Computed properties of CaInSCl (R3m)

This crystal was modelled from CaTlSCl (R3m) by replacing Tl by In.

Method
Structure relaxed by r2SCAN+rVV10 in our DFT code. Also run on that structure: the hybrid HSE06 (our DFT code) and the hybrid DD-PBE0 (our DFT code). Relaxed separately: rVV10 (our DFT code).

Computing times, on virtual CPUs of a shared AMD EPYC server
Method | k-points | One run
r2SCAN+rVV10 (our DFT code) | 8×8×8 | 41 s on 1 CPU
r2SCAN+rVV10 (VASP) | 8×8×8 | not given
rVV10 (our DFT code) | 8×8×8 | 29 s on 1 CPU
HSE06 (our DFT code) | 5×5×5 | 46 s on 1 CPU
DD-PBE0 (our DFT code) | 5×5×5 | 47 s on 1 CPU
One run is the wall time to compute the 4-atom cell from scratch, at fixed geometry with those k-points, plus any analysis of its bands, orbitals and charges, which differs between methods. One run of DD-PBE0 (our DFT code) leaves out the run for its permittivity.

The formation energy's elemental references include the S8 molecule. DD-PBE0 is a dielectric-dependent global hybrid on PBE, whose share of exact exchange is 1/ε∞. By the cell's electronic permittivity in r2SCAN, 1/ε∞ is 20.7%.

Structure
data_CaInSCl
_symmetry_space_group_name_H-M 'R3m'
_symmetry_Int_Tables_number 160
_cell_length_a 3.976
_cell_length_b 3.976
_cell_length_c 24.262
_cell_angle_alpha 90
_cell_angle_beta 90
_cell_angle_gamma 120
loop_
_atom_site_label
_atom_site_fract_x
_atom_site_fract_y
_atom_site_fract_z
S1 0 0 0.4085
Cl1 0 0 0.2031
Ca1 0 0 0.808
In1 0 0 0.0019

Ca has 3 Cl at 2.74 and 3 S at 2.80 Å; In has 3 S at 2.90 Å.

Stability
At 0 K, r2SCAN+rVV10 finds no imaginary vibration at the zone centre.

Properties
Band gap (eV): r2SCAN+rVV10 gives 2.53, HSE06 gives 2.94, rVV10 gives 2.12, DD-PBE0 gives 3.39
Formation energy (eV/atom): r2SCAN+rVV10 gives −1.785, rVV10 gives −1.708
Volume per atom (Å³): r2SCAN+rVV10 gives 27.68, rVV10 gives 27.94
Bulk modulus (GPa): rVV10 gives 24
Harmonic-mean electron mass (m_e): r2SCAN+rVV10 gives 0.931, rVV10 gives 1.065
Harmonic-mean hole mass (m_e): r2SCAN+rVV10 gives 0.80, rVV10 gives 0.66
Shear modulus (GPa): rVV10 gives 12
Highest TO phonon at Γ (cm⁻¹): r2SCAN+rVV10 gives 269, rVV10 gives 251

In r2SCAN+rVV10 the gap is indirect; the valence edge is mainly S p and In s. LDA in the program GPAW disagrees on the volume per atom, giving 25.56 Å³.